Relaxed structures from a DFT study of interstitial B in HfO2 (P21/c)

They can include metastable forms and reference structures, such as a clean host or a free molecule. Learned potentials proposed many of the starting structures, and made any amorphous part.

A periodic cell (BHf24O48, charge +3), relaxed in r2SCAN:
73
Lattice="5.9776 -5.1817 -5.2301 5.9776 5.1817 -5.2301 3.3847 0 10.4407" pbc="T T T"
O 8.442 0.843 -7.001
Hf 10.176 -0.186 -6.78
Hf 7.322 -2.79 -6.369
Hf 7.294 2.382 -6.298
O 9.029 -1.705 -6.018
O 10.857 1.243 -5.332
O 11.372 -1.259 -5.16
O 6.252 -1.259 -5.128
O 6.226 3.931 -5.112
O 8.208 -3.553 -4.349
O 8.003 1.835 -4.328
Hf 9.831 2.711 -4.196
Hf 9.813 -2.119 -4.138
Hf 6.733 -4.994 -3.689
Hf 6.836 0.235 -3.682
Hf 12.061 0.238 -3.697
O 8.601 -0.763 -3.448
O 5.279 -3.839 -2.736
O 10.452 1.315 -2.726
O 5.283 1.349 -2.627
O 5.809 -1.352 -2.546
O 10.925 -1.355 -2.506
O 5.819 3.862 -2.534
O 7.583 -4.42 -1.815
O 2.478 0.832 -1.795
O 7.594 0.827 -1.772
O 12.766 0.873 -1.822
Hf 4.195 -0.311 -1.594
Hf 14.485 -0.209 -1.551
Hf 9.34 -0.193 -1.507
Hf 6.484 -2.813 -1.107
Hf 6.518 2.413 -1.128
O 3.093 -1.825 -0.863
O 8.213 -1.766 -0.861
O 8.207 3.396 -0.926
O 9.965 1.255 -0.106
O 5.43 -1.317 0.078
O 10.495 -1.246 0.11
O 4.422 0.969 0.117
O 7.221 -3.464 0.779
O 7.034 1.736 0.759
O 12.301 1.713 0.784
Hf 8.933 -2.385 1.062
B 3.368 0.712 1.149
Hf 8.895 2.762 1.093
O 2.815 -0.572 1.498
Hf 6.067 0.117 1.538
Hf 11.128 0.22 1.525
O 7.766 -0.867 1.78
O 12.854 -0.858 1.797
O 7.75 4.29 1.785
O 4.172 1.26 2.345
O 9.553 -3.851 2.477
O 9.513 1.326 2.5
O 4.866 -1.34 2.72
O 10.041 -1.347 2.717
O 10.045 3.824 2.719
O 6.654 0.849 3.397
Hf 8.478 -0.216 3.707
Hf 3.38 -0.201 3.786
Hf 5.58 -2.82 4.14
Hf 5.649 2.435 4.199
O 7.293 -1.72 4.386
O 7.331 3.463 4.43
O 9.205 -3.906 5.122
O 9.099 1.248 5.14
O 4.044 1.254 5.082
O 4.454 -1.273 5.361
O 6.316 1.745 6.059
Hf 8.037 -2.367 6.266
Hf 8.04 2.792 6.33
Hf 5.141 0.202 6.749
O 6.862 -0.87 6.977

A periodic cell (BHf24O48, charge +1), relaxed in r2SCAN:
73
Lattice="5.9776 -5.1817 -5.2301 5.9776 5.1817 -5.2301 3.3847 0 10.4407" pbc="T T T"
O 8.397 0.77 -7.004
Hf 10.123 -0.229 -6.717
Hf 7.303 2.355 -6.329
O 8.99 -1.764 -5.983
O 10.851 1.26 -5.345
O 6.236 -1.281 -5.124
O 11.345 -1.219 -5.122
O 6.194 3.929 -5.103
O 8.042 1.756 -4.409
Hf 9.819 2.782 -4.25
Hf 9.874 -2.32 -4.149
Hf 6.866 0.205 -3.708
Hf 12.023 0.245 -3.717
Hf 6.586 -4.976 -3.626
O 8.587 -0.931 -3.443
O 10.439 1.348 -2.771
O 5.181 -3.814 -2.696
O 5.329 1.347 -2.738
O 5.81 -1.33 -2.525
O 10.937 -1.331 -2.527
O 5.756 3.864 -2.483
O 7.579 -4.305 -1.875
O 2.487 0.901 -1.819
O 7.65 0.858 -1.839
O 12.743 0.89 -1.816
Hf 9.353 -0.218 -1.555
Hf 14.442 -0.222 -1.546
Hf 4.187 -0.192 -1.424
Hf 6.449 -2.769 -1.114
Hf 6.502 2.367 -1.13
O 3.13 -1.926 -0.967
O 8.183 3.495 -0.853
O 8.198 -1.733 -0.842
O 9.988 1.265 -0.157
O 4.991 1.362 -0.143
O 5.496 -1.299 0.081
O 10.485 -1.249 0.091
B 3.017 0.105 0.718
O 7.211 -3.468 0.769
O 2.266 1.333 0.75
O 7.229 1.72 0.778
O 12.275 1.74 0.796
Hf 8.898 -2.362 1.058
Hf 8.917 2.806 1.07
Hf 6.008 0.216 1.481
Hf 11.127 0.215 1.491
O 2.518 -0.785 1.691
O 7.72 -0.873 1.788
O 12.851 -0.87 1.796
O 7.745 4.315 1.799
O 9.534 -3.843 2.492
O 4.411 1.34 2.47
O 9.55 1.335 2.466
O 10.031 -1.354 2.698
O 4.833 -1.31 2.686
O 10.047 3.848 2.729
O 6.734 0.869 3.383
Hf 3.362 -0.162 3.74
Hf 8.458 -0.21 3.67
Hf 5.561 -2.791 4.111
Hf 10.644 -2.796 4.076
Hf 5.591 2.38 4.124
O 7.273 -1.692 4.413
O 7.296 3.451 4.398
O 9.144 -3.899 5.142
O 9.106 1.238 5.094
O 4.001 1.26 5.1
O 4.501 -1.24 5.325
O 6.299 1.727 6.01
Hf 7.982 -2.303 6.317
Hf 8.017 2.764 6.295
Hf 5.143 0.213 6.756
O 6.855 -0.821 7.035

A periodic cell (BHf24O48, charge -1), relaxed in r2SCAN:
73
Lattice="5.9776 -5.1817 -5.2301 5.9776 5.1817 -5.2301 3.3847 0 10.4407" pbc="T T T"
O 8.54 1.017 -7.124
Hf 10.176 -0.135 -6.622
Hf 7.251 -2.866 -6.297
Hf 7.307 2.397 -6.285
O 8.904 -1.687 -5.898
O 10.961 1.369 -5.373
O 11.545 -1.36 -5.197
O 6.15 -1.305 -5.11
O 6.181 3.964 -5.132
B 8.872 -0.498 -4.764
O 8.083 -3.517 -4.455
O 7.888 2.021 -4.28
Hf 9.912 -2.469 -4.185
Hf 9.743 2.821 -4.143
Hf 6.885 0.226 -3.772
Hf 11.912 0.176 -3.781
O 8.48 -1.064 -3.445
O 10.364 1.302 -2.765
O 5.337 -3.836 -2.732
O 5.27 1.369 -2.729
O 5.775 -1.319 -2.503
O 10.906 -1.342 -2.528
O 5.829 3.868 -2.523
O 7.644 0.799 -1.857
O 12.704 0.862 -1.886
O 7.648 -4.316 -1.808
O 2.522 0.896 -1.828
Hf 14.411 -0.23 -1.57
Hf 4.246 -0.219 -1.534
Hf 9.367 -0.221 -1.513
Hf 6.488 2.366 -1.169
Hf 6.487 -2.786 -1.118
O 8.24 3.398 -0.872
O 3.055 -1.695 -0.796
O 8.198 -1.717 -0.808
O 4.914 1.232 -0.134
O 10.002 1.224 -0.139
O 10.494 -1.273 0.11
O 5.386 -1.238 0.104
O 12.33 1.65 0.728
O 7.227 -3.493 0.786
O 7.228 1.664 0.752
Hf 8.91 -2.403 1.078
Hf 8.903 2.789 1.067
Hf 0.907 0.208 1.532
Hf 6.057 0.184 1.509
Hf 11.146 0.205 1.534
O 7.748 -0.904 1.807
O 2.69 -0.782 1.795
O 7.708 4.264 1.785
O 12.798 -0.944 1.912
O 9.549 -3.874 2.482
O 4.511 1.303 2.513
O 9.561 1.307 2.468
O 4.951 -1.365 2.717
O 10.054 -1.358 2.741
O 10.027 3.837 2.728
O 6.799 0.879 3.396
Hf 3.383 -0.224 3.688
Hf 8.489 -0.235 3.7
Hf 5.584 -2.835 4.108
Hf 5.599 2.353 4.141
O 7.265 -1.721 4.407
O 7.261 3.493 4.444
O 9.097 -3.933 5.086
O 4.028 1.246 5.104
O 9.115 1.251 5.068
O 4.511 -1.273 5.348
O 6.342 1.689 6.006
Hf 8.022 -2.39 6.311
Hf 8.045 2.841 6.335
Hf 5.156 0.208 6.742
O 6.838 -0.906 7.037

A periodic cell (BHf24O48, atomic moments summing to 0.7 μB), relaxed in r2SCAN:
73
Lattice="5.9776 -5.1817 -5.2301 5.9776 5.1817 -5.2301 3.3847 0 10.4407" pbc="T T T"
O 8.4 0.757 -7.01
Hf 10.153 -0.224 -6.73
Hf 7.275 -2.786 -6.352
Hf 7.313 2.348 -6.329
O 9.001 -1.742 -5.988
O 10.856 1.253 -5.344
O 6.24 -1.288 -5.115
O 11.358 -1.216 -5.126
O 6.169 3.889 -5.112
O 8.297 -3.743 -4.405
O 8.039 1.766 -4.413
Hf 9.867 -2.321 -4.141
Hf 6.662 -5.002 -3.67
Hf 6.864 0.21 -3.707
Hf 12.013 0.25 -3.718
O 8.596 -0.899 -3.443
O 10.445 1.369 -2.766
O 5.206 -3.832 -2.717
O 5.326 1.34 -2.744
O 5.809 -1.334 -2.53
O 10.936 -1.306 -2.519
O 5.753 3.854 -2.493
O 2.496 0.95 -1.865
O 7.576 -4.318 -1.85
O 7.646 0.865 -1.839
O 12.748 0.897 -1.818
Hf 9.347 -0.214 -1.553
Hf 14.449 -0.223 -1.544
Hf 4.135 -0.199 -1.41
Hf 6.438 -2.779 -1.125
Hf 6.484 2.367 -1.13
O 3.171 -1.987 -1
O 8.197 -1.735 -0.848
O 8.178 3.485 -0.839
O 9.989 1.264 -0.154
O 4.978 1.366 -0.153
O 5.507 -1.309 0.073
O 10.477 -1.249 0.096
B 2.957 0.075 0.671
O 7.209 -3.471 0.767
O 7.215 1.72 0.78
O 12.282 1.73 0.795
Hf 3.841 -2.362 0.981
Hf 8.887 -2.36 1.06
Hf 8.901 2.802 1.071
Hf 5.954 0.215 1.482
Hf 11.128 0.211 1.496
O 7.702 -0.881 1.791
O 12.84 -0.884 1.792
O 2.516 -0.81 1.76
O 7.744 4.317 1.8
O 9.531 -3.841 2.487
O 9.551 1.335 2.465
O 4.433 1.38 2.518
O 10.026 -1.352 2.702
O 4.858 -1.293 2.701
O 10.052 3.853 2.733
O 6.741 0.876 3.381
Hf 3.348 -0.17 3.739
Hf 8.444 -0.212 3.662
Hf 5.562 -2.791 4.117
Hf 5.582 2.379 4.122
O 7.278 -1.697 4.422
O 7.283 3.461 4.396
O 9.167 -3.914 5.122
O 9.109 1.224 5.088
O 3.995 1.258 5.108
O 4.494 -1.248 5.329
O 6.305 1.714 5.988
Hf 7.998 -2.314 6.33
Hf 8.015 2.761 6.295
Hf 5.135 0.221 6.745
O 6.843 -0.835 7.032

A periodic cell (BHf24O48, charge +2, atomic moments summing to 0.7 μB), relaxed in r2SCAN:
73
Lattice="5.9776 -5.1817 -5.2301 5.9776 5.1817 -5.2301 3.3847 0 10.4407" pbc="T T T"
O 8.428 0.829 -7.011
Hf 10.117 -0.232 -6.729
Hf 7.296 2.375 -6.317
O 8.993 -1.747 -5.981
O 10.849 1.257 -5.348
O 6.241 -1.282 -5.126
O 11.354 -1.228 -5.125
O 6.194 3.924 -5.098
O 8.209 -3.758 -4.494
O 8.045 1.754 -4.389
Hf 9.837 2.692 -4.207
Hf 9.886 -2.292 -4.134
Hf 6.874 0.2 -3.707
Hf 12.046 0.223 -3.707
Hf 6.574 -4.996 -3.618
O 8.587 -0.927 -3.431
O 10.442 1.301 -2.752
O 5.193 -3.822 -2.703
O 5.32 1.333 -2.735
O 5.802 -1.339 -2.521
O 10.939 -1.34 -2.52
O 5.764 3.85 -2.489
O 7.583 -4.32 -1.892
O 7.634 0.848 -1.824
O 2.501 0.901 -1.825
O 12.753 0.883 -1.82
Hf 4.217 -0.206 -1.521
Hf 9.348 -0.222 -1.539
Hf 14.447 -0.226 -1.542
Hf 6.456 -2.782 -1.105
Hf 6.488 2.356 -1.115
O 3.075 -1.798 -0.862
O 8.178 3.481 -0.886
O 8.176 -1.732 -0.83
O 4.926 1.307 -0.125
O 9.985 1.261 -0.145
O 5.397 -1.268 0.098
O 10.479 -1.253 0.091
B 2.965 0.258 0.682
O 7.199 -3.464 0.768
O 7.207 1.728 0.779
O 12.283 1.731 0.787
Hf 8.905 -2.367 1.061
Hf 8.924 2.798 1.065
Hf 6.045 0.212 1.501
Hf 11.122 0.22 1.495
O 2.638 -0.717 1.583
O 7.728 -0.878 1.792
O 12.847 -0.872 1.8
O 7.756 4.307 1.794
O 9.539 -3.841 2.49
O 4.405 1.32 2.45
O 9.545 1.335 2.47
O 4.826 -1.346 2.693
O 10.041 -1.341 2.698
O 10.049 3.848 2.726
O 6.732 0.858 3.394
Hf 3.376 -0.169 3.74
Hf 8.469 -0.208 3.679
Hf 5.571 -2.803 4.119
Hf 10.648 -2.785 4.06
Hf 5.593 2.377 4.128
O 7.282 -1.702 4.404
O 7.297 3.445 4.4
O 9.155 -3.907 5.141
O 9.118 1.24 5.101
O 3.997 1.256 5.095
O 4.496 -1.245 5.327
O 6.296 1.72 6.011
Hf 7.994 -2.328 6.292
Hf 8.006 2.76 6.293
Hf 5.135 0.208 6.752
O 6.855 -0.842 7.022

A periodic cell (BHf24O48, charge +3), relaxed in r2SCAN:
73
Lattice="5.9776 -5.1817 -5.2301 5.9776 5.1817 -5.2301 3.3847 0 10.4407" pbc="T T T"
O 8.463 0.878 -7.026
Hf 10.18 -0.162 -6.751
Hf 7.292 2.384 -6.305
O 8.808 -1.623 -5.817
O 10.837 1.267 -5.348
O 11.319 -1.256 -5.159
O 6.191 3.91 -5.114
O 6.508 -1.313 -5.01
B 7.875 -1.694 -4.618
O 7.968 -3.163 -4.352
O 8.01 1.772 -4.386
Hf 10.035 -2.481 -4.094
Hf 9.767 2.806 -4.15
Hf 12.006 0.253 -3.722
O 8.481 -0.942 -3.552
Hf 6.776 0.378 -3.627
O 5.272 -3.862 -2.725
O 10.403 1.311 -2.743
O 5.262 1.401 -2.679
O 5.776 -1.313 -2.508
O 10.871 -1.343 -2.529
O 5.803 3.899 -2.515
O 7.614 -4.311 -1.836
O 2.496 0.854 -1.807
O 7.635 0.884 -1.82
O 12.742 0.888 -1.848
Hf 14.418 -0.26 -1.561
Hf 4.207 -0.253 -1.518
Hf 9.368 -0.183 -1.506
Hf 6.448 -2.796 -1.111
Hf 6.472 2.409 -1.092
O 8.169 -1.707 -0.865
O 3.038 -1.741 -0.819
O 8.175 3.457 -0.835
O 4.854 1.258 -0.11
O 10.004 1.252 -0.133
O 5.354 -1.258 0.092
O 10.476 -1.247 0.084
O 7.179 -3.447 0.765
O 7.152 1.735 0.791
O 12.32 1.695 0.794
Hf 8.897 -2.384 1.012
Hf 8.896 2.8 1.071
Hf 0.876 0.182 1.546
Hf 6.039 0.159 1.503
Hf 11.114 0.21 1.522
O 2.651 -0.776 1.732
O 7.742 -0.87 1.764
O 7.696 4.281 1.794
O 12.778 -0.94 1.897
O 9.515 -3.908 2.401
O 4.487 1.294 2.513
O 9.546 1.321 2.477
O 4.939 -1.357 2.713
O 10.012 -1.374 2.687
O 10.027 3.83 2.705
O 6.763 0.859 3.398
Hf 8.45 -0.172 3.629
Hf 3.355 -0.216 3.68
Hf 10.574 -2.938 3.903
Hf 5.608 -2.801 4.128
Hf 5.581 2.355 4.156
O 7.427 -1.738 4.437
O 7.256 3.477 4.439
O 9.174 -3.941 5.066
O 4.003 1.241 5.076
O 9.086 1.21 5.127
O 4.512 -1.28 5.317
O 6.302 1.701 6.023
Hf 8.01 -2.404 6.331
Hf 7.994 2.83 6.306
Hf 5.144 0.159 6.695
O 6.869 -0.884 7.02

A periodic cell (BHf24O48, charge +3), relaxed in r2SCAN:
73
Lattice="5.9776 -5.1817 -5.2301 5.9776 5.1817 -5.2301 3.3847 0 10.4407" pbc="T T T"
O 8.47 0.826 -7.042
Hf 10.243 -0.109 -6.711
Hf 7.333 -2.749 -6.317
Hf 7.335 2.396 -6.289
O 9.068 -1.707 -6.139
O 10.879 1.271 -5.326
O 11.337 -1.212 -5.154
O 6.213 3.927 -5.155
O 6.216 -1.223 -5.149
O 8.033 -3.42 -4.426
O 8.064 1.723 -4.421
Hf 9.757 -2.389 -4.19
Hf 9.77 2.828 -4.126
Hf 11.943 0.122 -3.722
Hf 6.876 0.213 -3.705
O 8.615 -0.836 -3.452
O 5.272 -3.813 -2.707
O 5.32 1.347 -2.721
O 10.538 1.321 -2.676
O 10.902 -1.401 -2.596
O 5.823 -1.33 -2.491
O 5.636 3.873 -2.549
O 7.57 -4.288 -1.791
O 2.477 0.86 -1.791
O 7.625 0.884 -1.802
Hf 9.343 -0.166 -1.594
Hf 4.217 -0.192 -1.531
O 12.585 0.501 -1.185
Hf 6.459 -2.746 -1.071
Hf 6.423 2.383 -1.097
O 3.082 -1.732 -0.812
O 8.301 -1.732 -0.756
O 8.101 3.5 -0.786
B 12.394 -0.652 -0.275
O 10.91 -1.026 -0.123
O 4.861 1.269 -0.129
O 9.878 1.296 -0.06
O 5.373 -1.246 0.119
O 7.112 1.795 0.847
O 7.124 -3.414 0.961
O 12.135 1.97 0.964
Hf 8.808 -2.418 1.133
O 12.868 -0.6 1.15
Hf 8.838 2.856 1.093
Hf 0.873 0.249 1.53
Hf 5.999 0.208 1.511
Hf 10.992 0.375 1.579
O 2.561 -0.875 1.81
O 7.744 -0.812 1.786
O 7.745 4.432 1.864
O 9.537 -3.835 2.534
O 4.39 1.299 2.475
O 10.057 -1.299 2.629
O 9.475 1.403 2.567
O 4.885 -1.336 2.73
O 10.086 3.861 2.7
O 6.705 0.804 3.459
Hf 3.301 -0.212 3.686
Hf 8.453 -0.218 3.695
Hf 8.652 5.024 3.692
Hf 5.482 2.254 4.05
Hf 5.515 -2.726 4.234
O 7.328 -1.843 4.33
O 7.227 3.451 4.341
O 9.139 -3.898 5.127
O 3.974 1.302 5.129
O 9.094 1.292 5.128
O 4.461 -1.213 5.313
O 6.283 1.801 6.032
Hf 8.018 -2.366 6.31
Hf 8.069 2.729 6.292
Hf 5.186 0.236 6.745
O 6.94 -0.755 6.964

A periodic cell (BHf24O48, charge +1), relaxed in r2SCAN:
73
Lattice="5.9776 -5.1817 -5.2301 5.9776 5.1817 -5.2301 3.3847 0 10.4407" pbc="T T T"
O 8.44 0.841 -7.011
Hf 10.16 -0.189 -6.726
Hf 7.303 2.371 -6.297
O 8.979 -1.713 -5.991
O 10.854 1.292 -5.35
O 6.234 -1.265 -5.126
O 11.341 -1.189 -5.124
O 6.213 3.94 -5.086
O 8.041 1.768 -4.399
Hf 9.838 -2.286 -4.196
Hf 6.874 0.22 -3.719
Hf 12.026 0.26 -3.719
Hf 6.683 -4.97 -3.646
O 8.585 -0.913 -3.442
O 10.451 1.317 -2.754
O 5.232 -3.82 -2.72
O 5.344 1.346 -2.742
O 10.907 -1.451 -2.52
O 5.802 -1.318 -2.522
O 5.779 3.873 -2.483
O 7.592 -4.324 -1.83
O 2.508 0.906 -1.808
O 7.661 0.857 -1.836
O 12.759 0.897 -1.814
Hf 9.359 -0.222 -1.553
Hf 14.467 -0.199 -1.537
Hf 4.213 -0.183 -1.415
Hf 6.46 -2.786 -1.128
Hf 6.513 2.364 -1.135
O 3.083 -1.802 -0.87
O 8.21 -1.733 -0.834
O 8.171 3.479 -0.785
O 4.98 1.39 -0.195
O 9.988 1.26 -0.134
O 5.557 -1.328 0.047
O 10.496 -1.233 0.115
O 2.317 1.335 0.741
O 7.234 -3.492 0.768
O 7.205 1.695 0.779
O 12.3 1.727 0.799
Hf 3.843 -2.309 1.002
Hf 8.896 -2.35 1.061
B 3.298 0.255 1.145
Hf 8.891 2.787 1.107
Hf 5.957 0.174 1.429
Hf 11.133 0.232 1.518
O 7.696 -0.888 1.802
O 12.842 -0.871 1.822
O 2.536 -0.809 1.837
O 7.728 4.296 1.838
O 4.137 1.098 2.218
O 9.554 -3.838 2.483
O 9.539 1.332 2.49
O 4.865 -1.34 2.738
O 10.011 -1.336 2.715
O 10.047 3.855 2.751
O 6.624 0.891 3.351
Hf 8.415 -0.196 3.663
Hf 3.354 -0.216 3.813
Hf 5.564 -2.811 4.132
Hf 10.658 -2.79 4.071
Hf 5.654 2.431 4.218
O 7.259 -1.67 4.435
O 7.317 3.492 4.454
O 9.178 -3.884 5.133
O 4.043 1.279 5.072
O 9.091 1.255 5.091
O 4.493 -1.256 5.375
O 6.339 1.732 6.055
Hf 8.005 -2.304 6.318
Hf 8.055 2.795 6.341
Hf 5.164 0.208 6.77
O 6.86 -0.84 7.066

A periodic cell (BHf24O48, charge -1), relaxed in r2SCAN:
73
Lattice="5.9776 -5.1817 -5.2301 5.9776 5.1817 -5.2301 3.3847 0 10.4407" pbc="T T T"
O 8.472 0.855 -7.072
Hf 10.182 -0.233 -6.758
Hf 7.299 -2.828 -6.323
Hf 7.301 2.334 -6.298
O 9.009 -1.747 -6.059
O 10.846 1.205 -5.346
O 6.189 -1.284 -5.116
O 11.305 -1.304 -5.125
O 6.228 3.902 -5.1
O 8.033 1.596 -4.461
O 7.995 -3.414 -4.424
Hf 9.765 -2.397 -4.159
Hf 9.667 2.76 -3.991
Hf 6.839 0.141 -3.679
Hf 11.984 0.176 -3.728
O 8.595 -0.891 -3.441
O 5.272 1.302 -2.757
O 5.264 -3.887 -2.745
O 10.469 1.232 -2.749
O 5.726 -1.42 -2.528
O 10.902 -1.371 -2.514
O 5.733 3.839 -2.513
B 8.488 2.91 -1.925
O 7.608 -4.34 -1.834
O 2.484 0.834 -1.802
O 12.733 0.861 -1.826
O 7.413 0.508 -1.669
Hf 4.198 -0.301 -1.496
Hf 9.276 -0.273 -1.532
Hf 14.43 -0.222 -1.545
Hf 6.392 2.317 -1.151
Hf 6.414 -2.854 -1.087
O 8.215 -1.874 -0.849
O 3.012 -1.762 -0.759
O 8.022 3.612 -0.795
O 9.895 1.258 -0.157
O 4.81 1.181 -0.118
O 5.367 -1.314 0.085
O 10.469 -1.261 0.092
O 12.242 1.7 0.749
O 7.184 -3.491 0.805
O 7.188 1.755 0.756
Hf 8.903 -2.418 1.055
Hf 8.914 2.779 1.13
Hf 6.034 0.183 1.441
Hf 0.877 0.229 1.518
Hf 11.112 0.192 1.494
O 7.792 -0.847 1.725
O 2.682 -0.682 1.685
O 12.81 -0.894 1.772
O 7.728 4.278 1.806
O 9.547 -3.877 2.473
O 4.475 1.342 2.475
O 9.549 1.322 2.478
O 10.037 -1.36 2.718
O 5.141 -1.273 2.658
O 10.032 3.82 2.722
O 6.778 0.885 3.366
Hf 3.469 -0.174 3.599
Hf 8.447 -0.243 3.674
Hf 5.493 -2.8 4.075
Hf 5.598 2.367 4.116
O 7.266 -1.73 4.392
O 7.302 3.448 4.411
O 9.098 -3.946 5.088
O 4.056 1.236 5.102
O 9.092 1.231 5.081
O 4.463 -1.291 5.322
O 6.33 1.693 6.019
Hf 7.991 -2.411 6.275
Hf 8.041 2.787 6.304
Hf 5.144 0.196 6.74
O 6.82 -0.924 7.032

A periodic cell (BHf24O48, charge -1), relaxed in r2SCAN:
73
Lattice="5.9776 -5.1817 -5.2301 5.9776 5.1817 -5.2301 3.3847 0 10.4407" pbc="T T T"
O 8.412 0.826 -6.997
Hf 10.169 -0.229 -6.682
Hf 7.284 2.362 -6.289
O 8.992 -1.781 -6.04
O 10.83 1.286 -5.342
O 11.346 -1.238 -5.126
O 6.157 3.865 -5.113
O 6.596 -1.615 -4.794
O 8.093 -3.605 -4.562
O 7.975 1.837 -4.383
Hf 9.777 2.829 -4.171
Hf 4.746 -2.466 -4.069
Hf 9.681 -2.303 -4.099
Hf 11.974 0.275 -3.769
Hf 6.764 -4.961 -3.653
B 7.314 -2.603 -3.743
Hf 6.998 0.184 -3.659
O 8.958 -0.408 -3.586
O 5.047 -3.991 -2.683
O 5.321 1.339 -2.74
O 10.507 1.455 -2.695
O 10.95 -1.306 -2.473
O 5.68 -1.249 -2.475
O 5.747 3.824 -2.494
O 2.499 0.867 -1.891
O 12.778 0.911 -1.87
O 7.53 -4.479 -1.757
O 7.612 0.824 -1.782
Hf 14.425 -0.258 -1.574
Hf 4.186 -0.218 -1.532
Hf 9.417 -0.131 -1.546
Hf 6.553 -2.766 -1.318
Hf 6.406 2.374 -1.103
O 8.242 -1.69 -0.889
O 8.184 3.394 -0.859
O 3.009 -1.729 -0.826
O 4.847 1.281 -0.135
O 10.036 1.282 -0.136
O 5.331 -1.225 0.081
O 10.49 -1.25 0.136
O 7.198 -3.441 0.711
O 7.172 1.729 0.78
O 12.339 1.671 0.761
Hf 8.87 -2.374 1.03
Hf 8.883 2.811 1.04
Hf 5.929 0.25 1.451
Hf 11.145 0.224 1.526
O 7.679 -0.85 1.717
O 7.72 4.326 1.744
O 12.779 -0.96 1.827
O 2.627 -0.844 1.78
O 9.554 -3.854 2.412
O 9.526 1.347 2.449
O 4.384 1.369 2.48
O 4.97 -1.271 2.718
O 10.024 3.836 2.705
O 9.97 -1.324 2.758
O 6.711 0.915 3.338
Hf 8.373 -0.144 3.561
Hf 3.34 -0.238 3.659
Hf 10.668 -2.863 3.99
Hf 5.656 -2.77 4.134
Hf 5.529 2.392 4.117
O 7.443 -1.697 4.444
O 7.278 3.438 4.398
O 9.115 -3.982 5.021
O 9.17 1.037 5.094
O 3.99 1.251 5.065
O 4.504 -1.268 5.302
O 6.329 1.666 5.965
Hf 8.012 2.781 6.322
Hf 5.159 0.174 6.694
O 6.835 -0.931 7.007

A periodic cell (BHf48O96, charge +3), relaxed in r2SCAN:
145
Lattice="-4.249 10.3634 -5.2171 -4.249 -10.3634 -5.2171 -6.8419 0 10.4537" pbc="T T T"
Hf -7.78 0.19 -8.88
O -8.679 -1.324 -7.731
O -6.869 -4.337 -7.003
O -6.909 0.796 -7.021
Hf -10.293 -0.217 -6.718
Hf -8.04 -2.817 -6.302
Hf -8.032 2.375 -6.285
O -6.3 -1.756 -6.103
O -6.303 3.444 -6.042
O -4.47 1.263 -5.359
O -4.421 -9.094 -5.296
O -4.501 -3.931 -5.337
O -9.616 1.248 -5.298
O -4.479 6.441 -5.321
O -9.114 -1.259 -5.125
O -7.305 -3.449 -4.416
O -7.29 1.728 -4.409
O -7.301 6.91 -4.408
Hf -10.665 -2.392 -4.152
Hf -5.595 -7.532 -4.135
Hf -5.584 -2.387 -4.131
Hf -5.574 2.817 -4.127
Hf -5.603 7.978 -4.14
Hf -8.468 -4.974 -3.694
Hf -3.4 -4.94 -3.693
Hf -8.462 0.206 -3.695
Hf -3.343 0.216 -3.676
Hf -8.461 5.392 -3.702
Hf -3.341 5.409 -3.678
O -11.876 -0.881 -3.454
O -6.738 -0.858 -3.451
O -6.747 -6.042 -3.418
O -6.736 4.323 -3.426
O -4.963 -9.016 -2.712
O -10.039 -3.864 -2.721
O -4.938 -3.836 -2.725
O -4.911 1.344 -2.73
O -4.922 6.529 -2.715
O -10.047 1.336 -2.627
O -4.437 -6.518 -2.494
O -9.541 -1.355 -2.534
O -4.434 -1.331 -2.496
O -9.537 3.858 -2.509
O -4.426 3.861 -2.492
O -7.725 -4.336 -1.805
O -2.626 -4.31 -1.79
O -12.856 0.855 -1.801
O -7.707 0.868 -1.82
O -2.606 0.868 -1.791
O -7.729 6.038 -1.797
Hf -11.149 -0.296 -1.605
Hf -6.008 -5.412 -1.513
Hf -5.99 -0.219 -1.534
Hf -5.986 4.991 -1.537
Hf -8.864 -2.812 -1.102
Hf -3.792 -2.798 -1.086
Hf -8.801 2.43 -1.146
Hf -3.791 2.377 -1.083
Hf -8.903 7.553 -1.087
O -12.257 -1.799 -0.85
O -7.184 -6.915 -0.794
O -7.159 -1.73 -0.823
O -2.063 -1.727 -0.811
O -7.148 3.438 -0.844
O -2.058 3.453 -0.812
O -7.183 8.625 -0.815
O -10.466 -3.926 -0.105
O -5.353 -3.932 -0.114
O -5.374 1.253 -0.112
O -10.468 6.434 -0.103
O -5.355 6.433 -0.114
O -4.868 -6.452 0.114
O -9.973 -6.429 0.12
O -9.921 -1.303 0.09
O -4.863 -1.256 0.121
O -10.95 0.967 0.13
O -9.954 3.923 0.094
O -4.896 3.914 0.125
O -8.313 1.717 0.741
O -8.17 -8.644 0.819
O -8.14 -3.47 0.795
O -3.051 1.725 0.807
O -8.147 6.905 0.81
O -13.286 -3.364 0.884
O -13.127 1.624 0.889
Hf -11.483 -2.458 1.038
Hf -6.443 -7.571 1.091
Hf -6.416 -2.395 1.073
Hf -6.444 2.789 1.088
Hf -11.518 3.067 1.101
B -11.997 0.712 1.164
Hf -9.305 -4.968 1.529
O -12.551 -0.57 1.522
Hf -9.283 0.125 1.545
Hf -4.226 0.216 1.526
Hf -9.29 5.439 1.546
O -7.608 -6.062 1.817
O -7.607 -0.882 1.809
O -2.492 -0.854 1.805
O -7.622 4.285 1.804
O -12.743 4.383 1.828
O -11.188 1.262 2.354
O -10.879 -3.86 2.499
O -5.784 -3.85 2.493
O -5.835 1.327 2.489
O -10.895 6.51 2.512
O -10.398 -6.529 2.738
O -10.493 -1.333 2.731
O -5.322 -1.333 2.736
O -10.416 3.828 2.741
O -5.308 3.827 2.716
O -10.417 9.023 2.74
O -8.574 -4.295 3.415
O -8.7 0.867 3.396
O -3.506 0.858 3.425
O -8.592 6.029 3.443
Hf -11.985 -5.4 3.709
Hf -6.857 -5.365 3.665
Hf -6.875 -0.219 3.716
Hf -12 4.998 3.743
Hf -6.846 4.966 3.689
Hf -11.989 -0.211 3.814
Hf -9.762 -7.978 4.105
Hf -9.769 -2.816 4.15
Hf -4.655 2.377 4.143
Hf -9.772 7.561 4.143
Hf -9.712 2.438 4.222
O -8.075 -1.701 4.423
O -8.023 3.465 4.435
O -8.056 -6.865 4.452
O -6.242 1.259 5.11
O -5.756 -1.257 5.332
O -10.823 -6.452 5.356
O -10.865 -1.251 5.363
O -10.841 3.938 5.358
O -10.857 9.111 5.351
O -9.039 -3.451 6.036
O -9.016 1.749 6.062
Hf -7.314 -2.38 6.313
Hf -7.278 2.821 6.332
Hf -5.103 0.214 6.737
O -8.471 -0.862 7.042
O -8.452 4.345 7.021
O -6.659 1.343 7.735
Hf -7.739 -0.221 8.922
